Relaxed structures: AlB7N8

In AlB7N8, every Al atom was replaced by Sc or In. Each began in the structure of AlB7N8, and the atoms and the lattice relaxed within its symmetry.

AlB7N8 (Imm2), unstable to distortion according to a learned potential, relaxed in PBE+D3(BJ) (VASP):
{"group": "Imm2", "cell": {"a": 2.576, "b": 26.616, "c": 4.53}, "sites": [["Al", "2b", 0, 0.5, 0.0241], ["B", "2a", 0, 0, 0.0158], ["B", "4d", 0, 0.1242, 0.9894], ["B", "4d", 0, 0.25, 0.0048], ["B", "4d", 0, 0.3756, 0.9883], ["N", "2a", 0, 0, 0.3097], ["N", "2b", 0, 0.5, 0.3859], ["N", "4d", 0, 0.1241, 0.656], ["N", "4d", 0, 0.25, 0.3376], ["N", "4d", 0, 0.3754, 0.6562]]}

ScB7N8 (Imm2), unstable to distortion according to a learned potential, relaxed in PBE+D3(BJ) (VASP):
{"group": "Imm2", "cell": {"a": 2.605, "b": 25.356, "c": 4.67}, "sites": [["B", "2a", 0, 0, 0.9722], ["B", "4d", 0, 0.1237, 0.0168], ["B", "4d", 0, 0.2499, 0.0007], ["B", "4d", 0, 0.376, 0.0204], ["N", "2a", 0, 0, 0.6919], ["N", "2b", 0, 0.5, 0.5702], ["N", "4d", 0, 0.1225, 0.3523], ["N", "4d", 0, 0.25, 0.6674], ["N", "4d", 0, 0.3759, 0.3514], ["Sc", "2b", 0, 0.5, 0.9478]]}

InB7N8 (Imm2), unstable to distortion according to a learned potential, relaxed in PBE+D3(BJ) (VASP):
{"group": "Imm2", "cell": {"a": 2.619, "b": 26.641, "c": 4.727}, "sites": [["B", "2a", 0, 0, 0.0105], ["B", "4d", 0, 0.1251, 0.9932], ["B", "4d", 0, 0.25, 0.9967], ["B", "4d", 0, 0.3747, 0.9912], ["In", "2b", 0, 0.5, 0.0384], ["N", "2a", 0, 0, 0.2802], ["N", "2b", 0, 0.5, 0.4137], ["N", "4d", 0, 0.1249, 0.6583], ["N", "4d", 0, 0.25, 0.3305], ["N", "4d", 0, 0.3746, 0.6587]]}
